Computed properties of Sn4Si3Ge (P3m1)

This crystal was modelled from SnGe (P63/mmc; itself made from Ge by substitution) by replacing 75% of the Ge by Si in an ordered pattern.

r2SCAN: meta-GGA DFT (VASP), gave the structure
HSE06: hybrid DFT (VASP), at the r2SCAN geometry
PBEsol: plane-wave DFT (VASP), relaxed for itself
MACE-MPA-0: machine-learned potential, relaxed for itself

Computing times, on virtual CPUs of a shared Intel Xeon server
Method | k-points | One run
r2SCAN (VASP) | 10×10×3 | not given
r2SCAN (GPAW) | 10×10×3 | 7 min on 8 CPUs
PBEsol (VASP) | 10×10×3 | not given
OFR2 (VASP) | 10×10×3 | not given
HSE06 (VASP) | 10×10×4 | not given
MACE-MPA-0 | n/a | under 1 s on 1 CPU
One run is the wall time to compute the 8-atom cell from scratch, at fixed geometry with those k-points, plus any analysis of its bands, orbitals and charges, which differs between methods. HSE06 (VASP) takes its exact exchange from every second k-point along each axis.

Property | Method and value
Band gap (eV) | r2SCAN gives 0.34, HSE06 gives 0.67, PBEsol gives 0.06
Formation energy (eV/atom) | r2SCAN gives 0.097, PBEsol gives 0.089, MACE-MPA-0 gives 0.109
Volume per atom (Å³) | r2SCAN gives 27.47, PBEsol gives 27.21, MACE-MPA-0 gives 27.68
Bulk modulus (GPa) | MACE-MPA-0 gives 56
Harmonic-mean electron mass (m_e) | r2SCAN gives 0.087
Harmonic-mean hole mass (m_e) | r2SCAN gives 0.08

In r2SCAN the gap is direct; the valence edge is mainly Sn p and Si p.

At 0 K, MACE-MPA-0 finds no imaginary vibration in a supercell of 32 atoms. In r2SCAN it is unstable against its elements.

data_Sn4Si3Ge
_symmetry_space_group_name_H-M 'P3m1'
_symmetry_Int_Tables_number 156
_cell_length_a 4.265
_cell_length_b 4.265
_cell_length_c 13.951
_cell_angle_alpha 90
_cell_angle_beta 90
_cell_angle_gamma 120
loop_
_atom_site_label
_atom_site_fract_x
_atom_site_fract_y
_atom_site_fract_z
Si1 0 0 0.4156
Si2 0 0 0.5835
Ge1 0 0 0.9157
Si3 0 0 0.0874
Sn1 0.3333 0.6667 0.3534
Sn2 0.6667 0.3333 0.6456
Sn3 0.6667 0.3333 0.8497
Sn4 0.3333 0.6667 0.1491